Relaxed structures from a DFT study of Sn on In's site in InP (F-43m)

They can include metastable forms and reference structures, such as a clean host or a free molecule. Learned potentials proposed many of the starting structures, and made any amorphous part.

A periodic cell (In26P27Sn, charge +1), relaxed in r2SCAN+rVV10:
54
Lattice="-8.8286 0 8.8286 0 8.8286 8.8286 -8.8286 8.8286 0" pbc="T T T"
In -2.95 2.954 0.026
In -5.871 5.874 0.036
In -2.949 0.026 2.949
In -2.943 5.882 2.946
In -0.023 2.958 2.953
In -8.793 5.874 2.958
In -5.868 8.807 2.961
P -4.421 4.413 4.408
P -7.356 7.361 4.426
P -10.298 10.3 4.42
In -5.88 0.025 5.879
In -2.954 2.949 5.875
In -8.802 2.956 5.877
In -11.768 5.898 5.891
In -5.883 5.886 5.885
In -0.026 5.88 5.877
In -8.831 8.836 5.892
In -2.952 8.803 5.875
In -5.891 11.774 5.893
P -7.36 4.423 7.361
P -10.299 7.361 7.359
P -4.422 7.359 7.359
P -13.237 10.299 7.359
P -7.359 10.3 7.358
P -10.303 13.231 7.354
Sn -8.827 0.003 8.831
In -5.877 2.958 8.805
In -8.83 5.902 8.827
In -2.951 5.881 8.802
In -11.767 8.834 8.826
In -5.898 8.831 8.827
In -8.833 11.768 8.824
P -10.295 4.422 10.296
P -13.231 7.36 10.303
P -7.357 7.357 10.301
P -16.191 10.285 10.295
P -10.3 10.299 10.297
P -4.419 10.292 10.293
P -13.241 13.246 10.305
P -7.357 13.225 10.3
P -10.28 16.19 10.291
In -5.889 5.897 11.768
In -8.831 8.831 11.759
In -11.763 11.774 11.764
In -5.883 11.762 11.773
P -10.297 7.358 13.233
P -13.238 10.312 13.247
P -7.363 10.292 13.236
P -16.181 13.246 13.245
P -10.304 13.246 13.244
P -13.242 16.186 13.244
P -10.29 10.287 16.194
P -13.242 13.244 16.183
P -16.195 16.189 16.206

A periodic cell (In26P27Sn, charge -1), relaxed in r2SCAN+rVV10:
54
Lattice="-8.8286 0 8.8286 0 8.8286 8.8286 -8.8286 8.8286 0" pbc="T T T"
In -2.816 2.815 0.003
Sn -8.299 8.273 0.523
P -4.464 4.464 4.366
P -7.41 7.413 4.369
P -10.359 10.337 4.381
In -2.979 3.009 5.847
In -5.936 5.952 5.827
In -8.878 8.874 5.852
In -8.831 2.82 6.01
P -7.368 4.455 7.326
P -10.324 7.378 7.335
P -4.447 7.368 7.337
P -13.272 10.34 7.302
P -7.389 10.316 7.338
P -10.333 13.294 7.327
In -5.878 3.02 8.794
In -8.85 5.907 8.809
In -3.017 5.89 8.83
In -5.917 8.84 8.81
In -11.804 8.873 8.783
In -8.867 11.807 8.792
P -13.286 7.411 10.249
P -7.418 13.318 10.236
P -10.328 4.452 10.293
P -7.368 7.352 10.294
P -10.32 10.316 10.272
P -4.475 10.338 10.282
P -16.136 10.466 10.341
P -13.238 13.219 10.323
P -10.507 16.154 10.39
In -11.827 5.949 11.724
In -8.848 8.843 11.747
In -5.956 11.856 11.703
In -8.859 3.011 11.777
In -5.901 5.875 11.763
In -14.701 8.917 11.784
In -3.066 8.862 11.785
In -11.763 11.769 11.81
In -8.919 14.721 11.786
P -10.316 7.364 13.214
P -7.374 10.34 13.186
P -13.248 16.148 13.239
P -13.158 10.265 13.325
P -16.165 13.213 13.253
P -10.265 13.164 13.324
In -8.825 5.889 14.648
In -5.867 8.868 14.596
In -14.675 11.763 14.725
In -11.77 14.678 14.714
In -11.637 8.846 14.848
P -16.081 16.149 15.98
P -13.155 13.156 16.219
P -10.029 10.046 16.456
In -14.688 14.712 17.567

A periodic cell (In26P27Sn, atomic moments summing to 0.6 μB), relaxed in r2SCAN+rVV10:
54
Lattice="-8.8286 0 8.8286 0 8.8286 8.8286 -8.8286 8.8286 0" pbc="T T T"
In -2.935 2.938 0.022
In -5.896 2.97 2.933
In -0.019 2.956 2.95
In -2.989 0.012 2.985
P -4.415 4.422 4.413
P -7.365 7.361 4.406
P -10.31 10.305 4.42
In -5.843 0.013 5.841
In -8.807 2.938 5.894
In -2.937 2.966 5.89
In -5.886 5.904 5.877
In -8.834 8.837 5.883
In -2.93 8.826 5.899
P -13.235 10.307 7.347
P -7.354 4.428 7.355
P -10.302 7.358 7.354
P -4.416 7.359 7.363
P -7.361 10.301 7.358
P -10.295 13.262 7.363
In -5.878 2.958 8.808
In -8.829 5.899 8.828
In -2.966 5.879 8.839
In -11.773 8.837 8.822
In -5.888 8.839 8.831
In -8.831 11.781 8.827
Sn -8.795 17.557 8.862
P -10.302 4.428 10.303
P -13.249 7.361 10.291
P -7.356 7.359 10.302
P -16.19 10.332 10.292
P -10.3 10.301 10.297
P -4.425 10.306 10.31
P -13.253 13.229 10.307
P -7.365 13.265 10.29
P -10.392 16.17 10.372
In -11.779 5.903 11.772
In -5.89 5.887 11.769
In -14.719 8.836 11.765
In -8.826 8.839 11.769
In -11.772 11.773 11.773
In -8.849 14.712 11.783
P -10.294 7.359 13.242
P -13.235 10.289 13.25
P -7.348 10.306 13.234
P -16.18 13.228 13.234
P -13.243 16.158 13.244
P -10.296 13.22 13.261
In -8.818 5.879 14.694
In -14.713 11.772 14.714
In -11.77 14.709 14.715
P -16.112 16.171 16.096
P -10.263 10.281 16.224
P -13.224 13.22 16.188
In -14.7 14.712 17.637

A periodic cell (In63P64Sn, charge +1), relaxed in r2SCAN+rVV10:
128
Lattice="-11.7714 0 11.7714 0 11.7714 11.7714 -11.7714 11.7714 0" pbc="T T T"
In -2.954 2.954 0.027
In -5.885 5.884 0.007
In -8.813 8.813 0.03
Sn -11.77 11.769 0.001
In -5.888 2.944 2.946
In -8.823 5.879 2.948
In -2.946 5.888 2.947
In -5.881 8.822 2.949
In -2.954 0.024 2.955
In -0.024 2.955 2.956
In -11.741 8.813 2.958
In -8.813 11.745 2.959
P -4.414 4.411 4.413
P -7.355 7.353 4.416
P -10.3 10.302 4.425
P -13.24 13.24 4.422
In -5.886 0.005 5.885
In -8.826 2.944 5.883
In -2.947 2.945 5.89
In -11.764 5.884 5.886
In -5.885 5.881 5.886
In -0.005 5.885 5.886
In -14.712 8.828 5.888
In -8.823 8.822 5.89
In -2.948 8.822 5.881
In -11.771 11.772 5.9
In -5.884 11.765 5.887
In -8.828 14.714 5.89
P -7.358 4.411 7.357
P -10.299 7.357 7.36
P -4.415 7.354 7.356
P -13.244 10.297 7.36
P -7.358 10.299 7.359
P -16.184 13.241 7.359
P -10.296 13.244 7.36
P -13.242 16.182 7.359
In -8.816 0.024 8.818
In -5.882 2.946 8.825
In -11.744 2.955 8.817
In -14.713 5.887 8.83
In -8.824 5.888 8.825
In -2.948 5.879 8.823
In -17.655 8.828 8.831
In -11.77 8.83 8.831
In -5.89 8.823 8.824
In -0.026 8.815 8.817
In -2.954 11.743 8.816
In -14.713 11.772 8.831
In -8.83 11.769 8.831
In -11.772 14.711 8.831
In -5.887 14.713 8.829
In -8.829 17.655 8.83
P -10.301 4.422 10.303
P -13.244 7.358 10.298
P -7.359 7.357 10.3
P -16.184 10.297 10.299
P -10.3 10.3 10.3
P -4.422 10.3 10.302
P -19.121 13.24 10.303
P -13.242 13.241 10.301
P -7.358 13.244 10.297
P -16.184 16.182 10.301
P -10.297 16.182 10.298
P -13.242 19.117 10.301
In -8.816 2.955 11.747
In -2.954 8.816 11.745
In -11.771 5.899 11.772
In -5.885 5.885 11.766
In -14.712 8.83 11.773
In -8.83 8.83 11.769
In -17.644 11.771 11.773
In -11.772 11.771 11.771
In -5.899 11.77 11.771
In -14.713 14.711 11.771
In -8.83 14.71 11.772
In -11.772 17.642 11.771
P -13.239 4.422 13.242
P -16.183 7.357 13.244
P -10.297 7.359 13.245
P -19.118 10.301 13.243
P -13.242 10.3 13.243
P -7.359 10.296 13.245
P -22.079 13.23 13.235
P -16.184 13.244 13.246
P -10.3 13.241 13.242
P -4.421 13.237 13.24
P -19.131 16.182 13.244
P -13.245 16.182 13.245
P -7.359 16.181 13.243
P -16.181 19.131 13.243
P -10.302 19.116 13.241
P -13.23 22.078 13.236
In -8.828 5.888 14.714
In -11.773 8.83 14.712
In -5.887 8.829 14.713
In -14.712 11.769 14.713
In -8.831 11.771 14.712
In -17.654 14.715 14.715
In -11.771 14.71 14.712
In -14.713 17.655 14.714
P -13.242 7.357 16.184
P -16.184 10.299 16.184
P -10.298 10.296 16.183
P -19.129 13.244 16.185
P -13.246 13.244 16.184
P -7.359 13.241 16.183
P -22.069 16.182 16.183
P -16.185 16.186 16.188
P -10.3 16.181 16.184
P -19.127 19.128 16.186
P -13.242 19.13 16.183
P -16.181 22.069 16.183
In -11.772 11.77 17.643
In -8.829 8.829 17.656
In -14.713 14.714 17.656
In -17.656 17.658 17.658
P -13.241 10.299 19.12
P -16.18 13.242 19.133
P -10.302 13.237 19.121
P -19.127 16.186 19.13
P -13.242 16.181 19.133
P -22.071 19.131 19.133
P -16.185 19.128 19.13
P -19.131 22.07 19.133
P -13.233 13.232 22.082
P -16.181 16.181 22.072
P -19.13 19.13 22.073
P -22.078 22.077 22.084

A periodic cell (In26P27Sn, charge +1), relaxed in HSE06:
54
Lattice="-8.8286 0 8.8286 0 8.8286 8.8286 -8.8286 8.8286 0" pbc="T T T"
In -2.95 2.954 0.026
In -5.871 5.874 0.036
In -2.949 0.026 2.949
In -2.943 5.882 2.946
In -0.023 2.958 2.953
In -8.793 5.874 2.958
In -5.868 8.807 2.961
P -4.421 4.413 4.408
P -7.356 7.361 4.426
P -10.298 10.3 4.42
In -5.88 0.025 5.879
In -2.954 2.949 5.875
In -8.802 2.956 5.877
In -11.768 5.898 5.891
In -5.883 5.886 5.885
In -0.026 5.88 5.877
In -8.831 8.836 5.892
In -2.952 8.803 5.875
In -5.891 11.774 5.893
P -7.36 4.423 7.361
P -10.299 7.361 7.359
P -4.422 7.359 7.359
P -13.237 10.299 7.359
P -7.359 10.3 7.358
P -10.303 13.231 7.354
Sn -8.827 0.003 8.831
In -5.877 2.958 8.805
In -8.83 5.902 8.827
In -2.951 5.881 8.802
In -11.767 8.834 8.826
In -5.898 8.831 8.827
In -8.833 11.768 8.824
P -10.295 4.422 10.296
P -13.231 7.36 10.303
P -7.357 7.357 10.301
P -16.191 10.285 10.295
P -10.3 10.299 10.297
P -4.419 10.292 10.293
P -13.241 13.246 10.305
P -7.357 13.225 10.3
P -10.28 16.19 10.291
In -5.889 5.897 11.768
In -8.831 8.831 11.759
In -11.763 11.774 11.764
In -5.883 11.762 11.773
P -10.297 7.358 13.233
P -13.238 10.312 13.247
P -7.363 10.292 13.236
P -16.181 13.246 13.245
P -10.304 13.246 13.244
P -13.242 16.186 13.244
P -10.29 10.287 16.194
P -13.242 13.244 16.183
P -16.195 16.189 16.206

A periodic cell (In26P27Sn, net moment 1 μB), relaxed in HSE06:
54
Lattice="-8.8286 0 8.8286 0 8.8286 8.8286 -8.8286 8.8286 0" pbc="T T T"
In -2.935 2.938 0.022
In -5.896 2.97 2.933
In -0.019 2.956 2.95
In -2.989 0.012 2.985
P -4.415 4.422 4.413
P -7.365 7.361 4.406
P -10.31 10.305 4.42
In -5.843 0.013 5.841
In -8.807 2.938 5.894
In -2.937 2.966 5.89
In -5.886 5.904 5.877
In -8.834 8.837 5.883
In -2.93 8.826 5.899
P -13.235 10.307 7.347
P -7.354 4.428 7.355
P -10.302 7.358 7.354
P -4.416 7.359 7.363
P -7.361 10.301 7.358
P -10.295 13.262 7.363
In -5.878 2.958 8.808
In -8.829 5.899 8.828
In -2.966 5.879 8.839
In -11.773 8.837 8.822
In -5.888 8.839 8.831
In -8.831 11.781 8.827
Sn -8.795 17.557 8.862
P -10.302 4.428 10.303
P -13.249 7.361 10.291
P -7.356 7.359 10.302
P -16.19 10.332 10.292
P -10.3 10.301 10.297
P -4.425 10.306 10.31
P -13.253 13.229 10.307
P -7.365 13.265 10.29
P -10.392 16.17 10.372
In -11.779 5.903 11.772
In -5.89 5.887 11.769
In -14.719 8.836 11.765
In -8.826 8.839 11.769
In -11.772 11.773 11.773
In -8.849 14.712 11.783
P -10.294 7.359 13.242
P -13.235 10.289 13.25
P -7.348 10.306 13.234
P -16.18 13.228 13.234
P -13.243 16.158 13.244
P -10.296 13.22 13.261
In -8.818 5.879 14.694
In -14.713 11.772 14.714
In -11.77 14.709 14.715
P -16.112 16.171 16.096
P -10.263 10.281 16.224
P -13.224 13.22 16.188
In -14.7 14.712 17.637

A periodic cell (In26P27Sn, charge -1), relaxed in HSE06:
54
Lattice="-8.8286 0 8.8286 0 8.8286 8.8286 -8.8286 8.8286 0" pbc="T T T"
Sn -8.309 8.278 0.515
P -4.46 4.463 4.369
P -7.403 7.407 4.369
P -10.351 10.334 4.382
In -2.975 3.003 5.85
In -5.933 5.947 5.84
In -8.872 8.868 5.855
P -7.378 4.442 7.321
P -10.323 7.373 7.336
P -4.435 7.377 7.331
P -13.271 10.338 7.308
P -7.383 10.316 7.34
P -10.329 13.292 7.331
In -5.883 3.015 8.797
In -8.849 5.901 8.811
In -3.014 5.893 8.83
In -5.905 8.844 8.812
In -11.802 8.869 8.789
In -8.86 11.808 8.798
P -7.408 13.316 10.248
P -10.336 4.438 10.281
P -13.286 7.402 10.256
P -7.367 7.358 10.291
P -10.317 10.317 10.277
P -4.456 10.346 10.274
P -16.143 10.464 10.336
P -13.239 13.219 10.318
P -10.511 16.158 10.39
In -11.812 5.945 11.728
In -5.948 11.842 11.711
In -8.858 3.009 11.772
In -5.9 5.874 11.761
In -8.846 8.844 11.754
In -14.709 8.914 11.774
In -3.062 8.862 11.786
In -11.766 11.77 11.81
In -8.917 14.729 11.778
P -10.323 7.376 13.228
P -7.384 10.345 13.204
P -13.249 16.149 13.239
P -13.171 10.26 13.314
P -16.169 13.214 13.251
P -10.263 13.174 13.311
In -8.826 5.891 14.65
In -5.867 8.868 14.599
In -14.675 11.765 14.722
In -11.772 14.675 14.712
In -11.64 8.872 14.848
In -8.862 11.648 14.84
P -16.085 16.155 15.976
P -13.169 13.168 16.221
P -10.026 10.036 16.457
In -11.643 11.642 17.626
In -14.699 14.721 17.568

A periodic cell (In26P27Sn, charge +1), relaxed in DD-RSH-CAM:
54
Lattice="-8.8286 0 8.8286 0 8.8286 8.8286 -8.8286 8.8286 0" pbc="T T T"
In -2.95 2.954 0.026
In -5.871 5.874 0.036
In -2.949 0.026 2.949
In -2.943 5.882 2.946
In -0.023 2.958 2.953
In -8.793 5.874 2.958
In -5.868 8.807 2.961
P -4.421 4.413 4.408
P -7.356 7.361 4.426
P -10.298 10.3 4.42
In -5.88 0.025 5.879
In -2.954 2.949 5.875
In -8.802 2.956 5.877
In -11.768 5.898 5.891
In -5.883 5.886 5.885
In -0.026 5.88 5.877
In -8.831 8.836 5.892
In -2.952 8.803 5.875
In -5.891 11.774 5.893
P -7.36 4.423 7.361
P -10.299 7.361 7.359
P -4.422 7.359 7.359
P -13.237 10.299 7.359
P -7.359 10.3 7.358
P -10.303 13.231 7.354
Sn -8.827 0.003 8.831
In -5.877 2.958 8.805
In -8.83 5.902 8.827
In -2.951 5.881 8.802
In -11.767 8.834 8.826
In -5.898 8.831 8.827
In -8.833 11.768 8.824
P -10.295 4.422 10.296
P -13.231 7.36 10.303
P -7.357 7.357 10.301
P -16.191 10.285 10.295
P -10.3 10.299 10.297
P -4.419 10.292 10.293
P -13.241 13.246 10.305
P -7.357 13.225 10.3
P -10.28 16.19 10.291
In -5.889 5.897 11.768
In -8.831 8.831 11.759
In -11.763 11.774 11.764
In -5.883 11.762 11.773
P -10.297 7.358 13.233
P -13.238 10.312 13.247
P -7.363 10.292 13.236
P -16.181 13.246 13.245
P -10.304 13.246 13.244
P -13.242 16.186 13.244
P -10.29 10.287 16.194
P -13.242 13.244 16.183
P -16.195 16.189 16.206

A periodic cell (In26P27Sn, net moment 1 μB), relaxed in DD-RSH-CAM:
54
Lattice="-8.8286 0 8.8286 0 8.8286 8.8286 -8.8286 8.8286 0" pbc="T T T"
In -2.935 2.938 0.022
In -5.896 2.97 2.933
In -0.019 2.956 2.95
In -2.989 0.012 2.985
P -4.415 4.422 4.413
P -7.365 7.361 4.406
P -10.31 10.305 4.42
In -5.843 0.013 5.841
In -8.807 2.938 5.894
In -2.937 2.966 5.89
In -5.886 5.904 5.877
In -8.834 8.837 5.883
In -2.93 8.826 5.899
P -13.235 10.307 7.347
P -7.354 4.428 7.355
P -10.302 7.358 7.354
P -4.416 7.359 7.363
P -7.361 10.301 7.358
P -10.295 13.262 7.363
In -5.878 2.958 8.808
In -8.829 5.899 8.828
In -2.966 5.879 8.839
In -11.773 8.837 8.822
In -5.888 8.839 8.831
In -8.831 11.781 8.827
Sn -8.795 17.557 8.862
P -10.302 4.428 10.303
P -13.249 7.361 10.291
P -7.356 7.359 10.302
P -16.19 10.332 10.292
P -10.3 10.301 10.297
P -4.425 10.306 10.31
P -13.253 13.229 10.307
P -7.365 13.265 10.29
P -10.392 16.17 10.372
In -11.779 5.903 11.772
In -5.89 5.887 11.769
In -14.719 8.836 11.765
In -8.826 8.839 11.769
In -11.772 11.773 11.773
In -8.849 14.712 11.783
P -10.294 7.359 13.242
P -13.235 10.289 13.25
P -7.348 10.306 13.234
P -16.18 13.228 13.234
P -13.243 16.158 13.244
P -10.296 13.22 13.261
In -8.818 5.879 14.694
In -14.713 11.772 14.714
In -11.77 14.709 14.715
P -16.112 16.171 16.096
P -10.263 10.281 16.224
P -13.224 13.22 16.188
In -14.7 14.712 17.637

A periodic cell (In26P27Sn, charge -1), relaxed in DD-RSH-CAM:
54
Lattice="-8.8286 0 8.8286 0 8.8286 8.8286 -8.8286 8.8286 0" pbc="T T T"
Sn -8.303 8.271 0.52
P -4.46 4.463 4.369
P -7.405 7.409 4.367
P -10.352 10.334 4.381
In -5.934 5.948 5.838
In -2.974 3.003 5.851
In -8.872 8.869 5.856
P -7.38 4.442 7.317
P -10.323 7.372 7.336
P -4.434 7.379 7.327
P -13.271 10.338 7.308
P -7.382 10.316 7.339
P -10.329 13.293 7.331
In -5.886 3.016 8.794
In -8.849 5.9 8.81
In -3.015 5.895 8.829
In -5.905 8.844 8.811
In -11.801 8.869 8.789
In -8.86 11.806 8.798
P -7.41 13.319 10.245
P -10.339 4.439 10.279
P -13.288 7.404 10.254
P -7.367 7.358 10.291
P -10.318 10.318 10.278
P -4.457 10.351 10.271
P -16.15 10.46 10.329
P -13.238 13.217 10.317
P -10.507 16.165 10.385
In -11.815 5.946 11.727
In -5.95 11.844 11.709
In -8.861 3.01 11.77
In -5.901 5.872 11.761
In -8.847 8.844 11.755
In -14.711 8.915 11.773
In -3.064 8.865 11.784
In -11.766 11.769 11.813
In -8.917 14.73 11.777
P -10.327 7.378 13.229
P -7.387 10.35 13.203
P -13.249 16.148 13.239
P -13.169 10.256 13.316
P -16.17 13.212 13.253
P -10.258 13.171 13.314
In -8.827 5.894 14.649
In -5.869 8.871 14.597
In -14.672 11.765 14.722
In -11.772 14.673 14.712
In -8.866 11.641 14.848
In -11.632 8.877 14.855
P -16.09 16.162 15.98
P -13.165 13.165 16.226
P -10.008 10.019 16.475
In -11.635 11.635 17.622
In -14.7 14.722 17.567
